Crystal record: TaNbB4 (Pmmm)

TaNbB4 was built from TaB2 (P6/mmm) by making a 1 + 1 superlattice of Ta and Nb (10-10) planes.

The geometry is from r2SCAN (our DFT code, 500 eV cutoff) under symmetry constraints. Values from PBEsol (our DFT code) follow a separate relaxation.

Computing times, on virtual CPUs of a shared AMD EPYC server
Method | k-points | One run
r2SCAN (our DFT code) | 11×11×7 | 42 s on 1 CPU
PBEsol (our DFT code) | 11×11×7 | 21 s on 1 CPU
MN15-L (VASP) | 11×11×7 | not given
r2SCAN+rVV10 (VASP) | 11×11×7 | not given
HSE06 (our DFT code) | 10×10×7 | 38 s on 4 CPUs
sX-LDA (VASP) | 10×10×6 | not given
RPA@r2SCAN (VASP) | n/a | not given
PBEsol+DMFT (w2dynamics) | 12×10×6 | not given
One run is the wall time to compute the 6-atom cell from scratch, at fixed geometry with those k-points, plus any analysis of its bands, orbitals and charges, which differs between methods. sX-LDA (VASP) takes its exact exchange from every second k-point along each axis. The RPA's time for a cell covers about twenty starts of its program, on the primitive cell and several k-meshes, which count as one run. DMFT's k-points and times are for primitive cells, which can have fewer atoms, and one run covers its bands and all the iterations of its loop.

The plasma energy is the unscreened one, from the bands' slopes on the Fermi surface, which was sampled on a fine grid of its own, and not on the k-mesh. It is not the plasmon's energy, which is shifted by transitions between bands. Among metals that have been measured, Drude fits to optical data mostly come within 10% of such values for simple and noble metals. They are up to about 40% lower for transition metals and their compounds, and lower still for strongly correlated ones. The mean over directions is a root mean square. Spin-orbit coupling can matter with Ta: in tests on metals with 5d elements, it lowered the plasma energy by 5% typically and 17% at most. The resistivity is only the part that phonons cause in a perfect, ordered crystal, by the Boltzmann equation with harmonic phonons and no thermal expansion. In tests, half of 74 compounds measured 1.1 to 2 times r2SCAN's value, or 1.2 to 2.1 times PBEsol's, in part from their defects. A quarter measured more, carbides often several times as much, and a few about a third less than was computed. Spin-orbit coupling is left out, and can matter with Ta: in tests with Ta, W, Re, Ir and Pt, leaving it out put the resistivity 4 to 36% low. The mean over directions is the inverse of the mean conductivity, and is near a polycrystal's value.

The crystal is orthorhombic (Pmmm). Its primitive cell in fractional coordinates:
a, b, c = 3.099, 3.315, 5.356 Å; α, β, γ = 90°, 90°, 90°
B 0.5 0.5 0.1673
B 0 0.5 0.6658
B 0 0.5 0.3342
B 0.5 0.5 0.8327
Nb 0 0 0
Ta 0.5 0 0.5

At 0 K, r2SCAN finds no imaginary vibration in a supercell of 192 atoms. The RPA's numerical error is about 5 meV per atom in a crystal with a clear gap and 15 in one without, or at times three times that, so it doesn't resolve smaller differences. In RPA@r2SCAN (VASP), at the r2SCAN geometry, this crystal's formation energy from the elements is −0.708 eV/atom.

Property | Method and value
Formation energy (eV/atom) | r2SCAN gives −0.722, PBEsol gives −0.757
Volume per atom (Å³) | r2SCAN gives 9.17, PBEsol gives 9.06
Resistivity from phonons at 300 K (mean over directions), in μΩ cm | r2SCAN gives 11.7, PBEsol gives 9.7
Drude plasma energy (mean over directions), in eV | r2SCAN gives 8.64, PBEsol gives 8.51

It has no band gap in r2SCAN, and the states at the Fermi level are mainly Nb d, Ta d and B p. It has none in HSE06 or sX-LDA either. Dynamical mean-field theory (PBEsol+DMFT in w2dynamics; U = 3 eV and J = 0.48 eV on Nb d) describes the paramagnet at 600 K. Such results depend on U and J. The paramagnet is a Fermi liquid. It has a mass enhancement of 1.0 and no large unscreened d moment.